Computed properties of Y3Se2S2 (C2/m)

Y3Se2S2 was built from Bi3Se2S2 (C2/m) by replacing Bi by Mo, then replacing Mo by Y.

The geometry is from r2SCAN (VASP, 450 eV cutoff) under symmetry constraints. Values from PBEsol (VASP) and the machine-learned potential MACE-MPA-0 follow a separate relaxation.

Computing times, on virtual CPUs of a shared Intel Xeon server
Method | k-points | One run
r2SCAN (VASP) | 12×7×12 | 3.2 min on 16 CPUs
PBEsol (VASP) | 12×7×12 | 3.1 min on 6 CPUs
MACE-MPA-0 | n/a | under 1 s on 1 CPU
One run is the wall time to compute the 7-atom cell from scratch, at fixed geometry with those k-points, plus any analysis of its bands, orbitals and charges, which differs between methods.

The formation energy's elemental references include the S8 molecule. The density of states is a broadened average over interpolated bands, and can be 20% or more from the value at the Fermi level itself.

The crystal is monoclinic (C2/m). Its primitive cell in fractional coordinates:
a, b, c = 4.037, 6.997, 7.84 Å; α, β, γ = 117.79°, 104.92°, 90°
S 0.1315 0.438 0.2629
S 0.8685 0.562 0.7371
Se 0.3675 0.0208 0.7349
Se 0.6325 0.9792 0.2651
Y 0 0 0
Y 0.2692 0.2848 0.5384
Y 0.7308 0.7152 0.4616

Property | r2SCAN | PBEsol | MACE-MPA-0
Formation energy (eV/atom) | −2.244 | −1.976 | −1.949
Volume per atom (Å³) | 26.77 | 25.92 | 27.11
Bulk modulus (GPa) | n/a | n/a | 51
Density of states at E_F (states/eV per atom) | 0.34 | 0.35 | n/a

It has no band gap in r2SCAN, and the states at the Fermi level are mainly Y d.

At 0 K, MACE-MPA-0 finds no imaginary vibration in a supercell of 28 atoms.